Relaxed structures: GeIn2Te4

In GeIn2Te4, every In atom was replaced by Sc or Ga. Each began in the structure of GeIn2Te4, and the atoms and the lattice relaxed within its symmetry.

GeIn2Te4 (R-3m), unstable to distortion according to a learned potential, relaxed in LDA (CP2K):
{"group": "R-3m", "cell": {"a": 4.166, "c": 38.979}, "sites": [["Ge", "3a", 0, 0, 0], ["In", "6c", 0, 0, 0.1414], ["Te", "6c", 0, 0, 0.2928], ["Te", "6c", 0, 0, 0.4328]]}

GeSc2Te4 (R-3m), unstable to distortion according to a learned potential, relaxed in PBEsol (VASP):
{"group": "R-3m", "cell": {"a": 3.861, "c": 46.939}, "sites": [["Ge", "3a", 0, 0, 0], ["Sc", "6c", 0, 0, 0.1355], ["Te", "6c", 0, 0, 0.2969], ["Te", "6c", 0, 0, 0.4332]]}

GeGa2Te4 (R-3m), unstable to distortion according to a learned potential, relaxed in PBEsol (VASP):
{"group": "R-3m", "cell": {"a": 3.919, "c": 40.676}, "sites": [["Ga", "6c", 0, 0, 0.1444], ["Ge", "3a", 0, 0, 0], ["Te", "6c", 0, 0, 0.2911], ["Te", "6c", 0, 0, 0.4406]]}

GeGa2Te4 (R-3m), unstable to distortion according to a learned potential, relaxed in r2SCAN (VASP):
{"group": "R-3m", "cell": {"a": 3.959, "c": 43.869}, "sites": [["Ga", "6c", 0, 0, 0.1438], ["Ge", "3a", 0, 0, 0], ["Te", "6c", 0, 0, 0.2952], ["Te", "6c", 0, 0, 0.4451]]}

GeGa2Te4 (R-3m), unstable to distortion according to a learned potential, relaxed in LDA (CP2K):
{"group": "R-3m", "cell": {"a": 3.912, "c": 41.0}, "sites": [["Ga", "6c", 0, 0, 0.1442], ["Ge", "3a", 0, 0, 0], ["Te", "6c", 0, 0, 0.2919], ["Te", "6c", 0, 0, 0.4419]]}

GeGa2Te4 (R-3m), held on the lattice of GeIn2Te4, relaxed in PBEsol (VASP):
{"group": "R-3m", "cell": {"a": 4.179, "c": 39.069}, "sites": [["Ga", "6c", 0, 0, 0.1422], ["Ge", "3a", 0, 0, 0], ["Te", "6c", 0, 0, 0.2913], ["Te", "6c", 0, 0, 0.4386]]}

GeGa2Te4 (R-3m), held on the lattice of GeIn2Te4, relaxed in LDA (CP2K):
{"group": "R-3m", "cell": {"a": 4.167, "c": 38.97}, "sites": [["Ga", "6c", 0, 0, 0.1421], ["Ge", "3a", 0, 0, 0], ["Te", "6c", 0, 0, 0.2914], ["Te", "6c", 0, 0, 0.4392]]}
